Computed properties of PtGeSe2 (P4mm)

PtGeSe2 was derived from SnGeO2 (Cmc21; itself made from SnO by substitution) by replacing O by Se, then replacing Sn by Pb, then replacing Pb by Pt.

How was it computed?
The geometry is from rVV10 (420 eV cutoff) under symmetry constraints.

Computing times, on virtual CPUs of a shared Intel Xeon (Granite Rapids) server
Method | k-points | One run
rVV10 | 8×8×10 | 77 s on 1 CPU
r2SCAN+rVV10 | 8×8×10 | 96 s on 1 CPU
HSEsol | 4×4×5 | 1.9 min on 1 CPU
One run is the wall time to compute the 4-atom cell from scratch, at fixed geometry with those k-points, plus any analysis of its bands, orbitals and charges, which differs between methods.

A machine-learned potential finds that this structure, once disturbed, distorts and gains at least 147 meV per atom. The geometry comes from the rVV10 functional, which tends to make lattice constants too large, by up to about 3%.

Where are the atoms?
data_PtGeSe2
_symmetry_space_group_name_H-M 'P4mm'
_symmetry_Int_Tables_number 99
_cell_length_a 4.81
_cell_length_b 4.81
_cell_length_c 3.992
_cell_angle_alpha 90
_cell_angle_beta 90
_cell_angle_gamma 90
loop_
_atom_site_label
_atom_site_fract_x
_atom_site_fract_y
_atom_site_fract_z
Se1 0 0.5 0.5424
Ge1 0 0 0.1949
Pt1 0.5 0.5 0.7203

Ge has 4 Se at 2.78 Å; Pt has 4 Se at 2.51 Å.

What does the calculation predict?
Method | Formation energy (eV/atom) | Volume per atom (Å³)
rVV10 | −0.032 | 23.09

It has no band gap in rVV10.